Relaxed structures: CdBe4S3Se2

Films of CdBe4S3Se2 with (11-20) faces were cut to different thicknesses. Each has the bulk's composition, and bare surfaces. Indices refer to the conventional cell of the ordered crystal (R3m). The in-plane lattice was held at the bulk's, and all atoms relaxed.

The (11-20) surface of CdBe4S3Se2 (R3m), 3.6 Å film, relaxed in r2SCAN (VASP):
20
Lattice="15.4137 -0.0019 0 -0.8619 6.2501 0 0 0 14.8132" pbc="T T F"
S 1.373 3.207 6.025
Se 8.439 0.311 6.444
Se 13.778 4.934 6.469
S 5.267 1.753 6.624
S 11.11 2.628 6.639
Be -0.428 3.217 6.925
Be 9.212 2.18 7.144
Be 6.416 0.199 7.18
Cd 2.859 1.607 7.163
Be 11.814 4.433 7.193
Be 12.245 1.308 7.62
Be 5.985 3.324 7.631
Cd 2.428 4.732 7.652
Be 8.781 5.305 7.668
Be 0.003 0.092 7.887
S 4.837 4.878 8.188
S 10.679 5.753 8.174
Se 14.209 1.809 8.344
Se 8.008 3.436 8.368
S 1.803 0.082 8.789

The (11-20) surface of CdBe4S3Se2 (R3m), 3.6 Å film, relaxed in PBEsol (VASP):
20
Lattice="15.3074 0.0005 0 -0.855 6.2049 0 0 0 14.8132" pbc="T T F"
S 1.369 3.187 6.019
Se 8.379 0.295 6.42
Se 13.683 4.914 6.444
S 5.226 1.735 6.598
S 11.033 2.613 6.614
Be -0.421 3.204 6.939
Be 9.147 2.155 7.147
Be 6.369 0.19 7.184
Cd 2.841 1.604 7.174
Be 11.735 4.408 7.2
Be 12.163 1.305 7.616
Be 5.942 3.292 7.626
Cd 2.412 4.706 7.635
Be 8.719 5.258 7.667
Be 0.007 0.102 7.874
S 4.798 4.838 8.211
S 10.606 5.715 8.202
Se 14.112 1.812 8.37
Se 7.951 3.397 8.394
S 1.798 0.085 8.792

The (11-20) surface of CdBe4S3Se2 (R3m), 5.4 Å film, relaxed in r2SCAN (VASP):
30
Lattice="15.4137 -0.0019 0 -0.8619 6.2501 0 0 0 16.6221" pbc="T T F"
S 1.446 3.53 6.063
Se 8.544 0.086 6.419
Se 13.701 5.083 6.403
Cd 2.938 1.637 6.548
S 5.405 1.787 6.515
S 11.171 2.533 6.538
Be -0.435 3.379 6.766
Be 9.245 2.069 6.882
Be 6.452 0.114 6.959
Be 11.727 4.443 6.959
S 1.828 0.252 8.311
Be 11.973 1.672 8.311
Se 14.25 1.958 8.311
Be 5.846 2.837 8.311
Se 8.087 3.261 8.311
Cd 2.339 4.424 8.311
S 4.914 4.887 8.311
Be 8.57 5.461 8.311
S 10.71 5.696 8.311
Be 14.306 6.144 8.311
Be 6.452 0.114 9.663
Be 9.245 2.069 9.739
Be 11.727 4.443 9.663
Be -0.435 3.379 9.856
Cd 2.938 1.637 10.073
S 5.405 1.787 10.106
S 11.171 2.533 10.083
Se 8.544 0.086 10.202
Se 13.701 5.083 10.218
S 1.446 3.53 10.559

The (11-20) surface of CdBe4S3Se2 (R3m), 5.4 Å film, relaxed in PBEsol (VASP):
30
Lattice="15.3074 0.0005 0 -0.855 6.2049 0 0 0 16.6221" pbc="T T F"
S 1.445 3.518 6.064
Se 8.483 0.078 6.418
Se 13.614 5.051 6.401
S 5.375 1.787 6.513
S 11.102 2.505 6.536
Cd 2.928 1.65 6.591
Be -0.424 3.349 6.788
Be 9.18 2.051 6.905
Be 6.4 0.113 6.985
Be 11.651 4.405 6.983
S 1.812 0.249 8.31
Be 11.881 1.659 8.311
Se 14.147 1.929 8.31
Be 5.798 2.816 8.311
Se 8.021 3.252 8.311
Cd 2.308 4.384 8.311
S 4.865 4.836 8.311
Be 8.504 5.438 8.311
S 10.63 5.667 8.311
Be 14.205 6.083 8.31
Be 6.4 0.113 9.638
Be 11.651 4.405 9.639
Be 9.18 2.051 9.717
Be -0.424 3.349 9.832
Cd 2.928 1.65 10.031
S 5.375 1.787 10.109
S 11.103 2.505 10.085
Se 8.483 0.077 10.204
Se 13.614 5.051 10.219
S 1.445 3.517 10.557

The (11-20) surface of CdBe4S3Se2 (R3m), 7.2 Å film, relaxed in r2SCAN (VASP):
40
Lattice="15.4137 -0.0019 0 -0.8619 6.2501 0 0 0 18.431" pbc="T T F"
S 1.39 3.457 5.878
Se 8.552 0.115 6.43
Se 13.716 5.066 6.426
Cd 2.951 1.68 6.549
S 5.422 1.788 6.562
S 11.163 2.569 6.587
Be -0.434 3.349 6.749
Be 9.252 2.078 6.955
Be 6.488 0.136 7.059
Be 11.761 4.45 7.072
Cd 2.388 4.465 7.98
Be 8.61 5.461 8.242
Be 14.388 6.179 8.235
S 1.9 0.277 8.299
Be 11.99 1.644 8.262
Se 14.246 1.942 8.272
Be 5.849 2.901 8.273
Se 8.097 3.277 8.328
S 4.912 4.893 8.314
S 10.729 5.715 8.345
Se 8.528 0.152 10.103
S 5.343 1.767 10.117
S 11.16 2.59 10.086
S 1.468 3.402 10.132
Be 9.041 2.336 10.189
Be 14.819 3.054 10.195
Be 11.559 4.769 10.168
Se 13.815 5.067 10.159
Be 5.418 6.026 10.158
Cd 2.819 1.34 10.45
Be 12.192 1.325 11.359
Be 6.057 3.261 11.371
Be 8.821 5.203 11.475
Be -0.003 0.224 11.681
S 10.733 5.694 11.843
Cd 2.52 4.804 11.881
S 4.991 4.913 11.868
Se 14.147 1.941 12.004
Se 8.121 3.24 12.001
S 1.821 0.332 12.553

The (11-20) surface of CdBe4S3Se2 (R3m), 7.2 Å film, relaxed in PBEsol (VASP):
40
Lattice="15.3074 0.0005 0 -0.855 6.2049 0 0 0 18.431" pbc="T T F"
S 1.391 3.437 5.883
Se 8.495 0.103 6.431
Se 13.629 5.037 6.429
Cd 2.944 1.691 6.602
S 5.395 1.792 6.566
S 11.095 2.541 6.592
Be -0.418 3.325 6.777
Be 9.189 2.056 6.983
Be 6.443 0.14 7.092
Be 11.69 4.411 7.104
Cd 2.362 4.433 7.981
Be 14.287 6.124 8.246
S 1.884 0.277 8.313
Be 11.899 1.634 8.279
Se 14.146 1.92 8.285
Be 5.797 2.877 8.292
Se 8.031 3.261 8.341
S 4.866 4.85 8.327
Be 8.546 5.432 8.253
S 10.651 5.681 8.356
Se 8.459 0.159 10.089
S 5.293 1.747 10.102
S 11.078 2.579 10.075
S 1.456 3.379 10.117
Se 13.718 5.022 10.146
Be 5.369 5.979 10.138
Be 8.973 2.329 10.178
Be 14.714 3.021 10.185
Be 11.471 4.736 10.152
Cd 2.79 1.331 10.449
Be 12.117 1.308 11.327
Be 6.015 3.243 11.338
Be 8.761 5.158 11.447
Be 0.009 0.222 11.653
Cd 2.516 4.793 11.828
S 10.667 5.643 11.839
S 4.967 4.894 11.864
Se 14.057 1.934 12.002
Se 8.067 3.205 11.999
S 1.819 0.335 12.547
